Relaxed structures: Pb2CdS2Se

One point defect at a time was put into Pb2CdS2Se: S vacancy (next to 6 Pb); S-on-Se antisite; Se-on-Pb antisite (next to 6 S). The perfect cell has 24 atoms. Its lattice was held, and the atoms relaxed.

Pb2CdS2Se (P3m1), relaxed in PBEsol (VASP):
{"group": "P3m1", "cell": {"a": 4.112, "c": 10.032}, "sites": [["Cd", "1a", 0, 0, 0.9902], ["Pb", "1b", "1/3", "2/3", 0.675], ["Pb", "1c", "2/3", "1/3", 0.3317], ["S", "1a", 0, 0, 0.5054], ["S", "1c", "2/3", "1/3", 0.8523], ["Se", "1b", "1/3", "2/3", 0.1454]]}

A neutral S vacancy (next to 6 Pb) in Pb2CdS2Se (P3m1), 24-atom cell, relaxed in PBEsol (VASP):
{"group": "P3m1", "cell": {"a": 8.224, "c": 10.032}, "sites": [["Cd", "1a", 0, 0, 0.0097], ["Cd", "3d", 0.0009, 0.5005, 0.0106], ["Pb", "1b", "1/3", "2/3", 0.668], ["Pb", "1c", "2/3", "1/3", 0.325], ["Pb", "3d", 0.1612, 0.3224, 0.3303], ["Pb", "3d", 0.3244, 0.1622, 0.6638], ["S", "1b", "1/3", "2/3", 0.1549], ["S", "3d", 0.0001, 0.5, 0.494], ["S", "3d", 0.332, 0.166, 0.1483], ["Se", "1c", "2/3", "1/3", 0.8469], ["Se", "3d", 0.1662, 0.3325, 0.8533]]}

A neutral S-on-Se antisite in Pb2CdS2Se (P3m1), 24-atom cell, relaxed in PBEsol (VASP):
{"group": "P3m1", "cell": {"a": 8.224, "c": 10.032}, "sites": [["Cd", "1b", "1/3", "2/3", 0.0098], ["Cd", "3d", 0.3245, 0.1623, 0.0054], ["Pb", "1a", 0, 0, 0.325], ["Pb", "1c", "2/3", "1/3", 0.6676], ["Pb", "3d", 0.1653, 0.3306, 0.6708], ["Pb", "3d", 0.5009, 0.0018, 0.3241], ["S", "1a", 0, 0, 0.8539], ["S", "1b", "1/3", "2/3", 0.5007], ["S", "1c", "2/3", "1/3", 0.1496], ["S", "3d", 0.166, 0.332, 0.1467], ["S", "3d", 0.3333, 0.1666, 0.4949], ["Se", "3d", 0.5006, 0.0012, 0.8558]]}

A neutral Se-on-Pb antisite (next to 6 S) in Pb2CdS2Se (P3m1), 24-atom cell, relaxed in PBEsol (VASP):
24
Lattice="8.2235 0 0 -4.1118 7.1218 0 0 0 10.0322" pbc="T T T"
Cd -2.037 3.631 0.121
Cd 2.019 3.631 0.121
S 4.103 4.854 1.525
S -0.009 5.066 1.472
S 1.685 1.472 1.668
S 6.521 1.472 1.668
Se -0.009 2.204 3.017
Pb 4.103 2.419 3.256
Pb -2.078 5.937 3.295
Pb 2.06 5.937 3.295
S -2.008 3.516 4.845
S 1.99 3.516 4.845
S 4.103 0.057 4.986
S 4.103 6.865 5.278
Pb -0.009 4.696 6.562
Pb 2.002 1.161 6.68
Pb 6.204 1.161 6.68
Pb 4.103 4.552 6.656
Se -2.14 5.872 8.514
Se 2.123 5.872 8.514
Se -0.009 2.428 8.558
Se 4.103 2.211 8.896
Cd -0.009 6.937 9.869
Cd 4.103 7.117 10.014
